Crystal record: MoWO5 (I4mm)

MoWO5 was derived from HfWO5 (I4mm; itself made from Ta2O5 by substitution) by replacing Hf by V, then replacing V by Mo.

We optimised the atoms and lattice with plane-wave PBE in VASP, keeping the symmetry. For comparison we relaxed it with the machine-learned potential PET-OMat-S.

Computing times, on virtual CPUs of a shared server
Method | k-points | One run
PBE (VASP) | 8×8×8 | 3.3 min on 1 CPU
r2SCAN (VASP) | 8×8×8 | 5.1 min on 2 CPUs
PET-OMat-S | n/a | under 1 s on 1 CPU
One run is the wall time to compute the 7-atom cell from scratch, at fixed geometry with those k-points, plus any analysis of its bands, orbitals and charges, which differs between methods.

A machine-learned potential finds that this structure, once disturbed, distorts and gains at least 72 meV per atom. The density of states is a broadened average over interpolated bands, and can be 20% or more from the value at the Fermi level itself.

The crystal is tetragonal (I4mm). Its primitive cell in POSCAR format:
MoWO5
1.0
-2.6323 2.6323 4.5489
2.6323 -2.6323 4.5489
2.6323 2.6323 -4.5489
O Mo W
5 1 1
Direct
0.9994 0.9994 0
0.4995 0.0026 0
0.0026 0.4995 0
0.0026 0.0026 0.5031
0.4995 0.4995 0.4969
0.7937 0.7937 0
0.2025 0.2025 0

Property | PBE | PET-OMat-S
Formation energy (eV/atom) | −1.893 | n/a
Volume per atom (Å³) | 18.01 | 18.68
Density of states at E_F (states/eV per atom) | 0.41 | n/a

It has no band gap in PBE, and the states at the Fermi level are mainly Mo d and W d.

At 0 K, PET-OMat-S finds it unstable, with imaginary vibration at the zone centre (down to 57i cm⁻¹).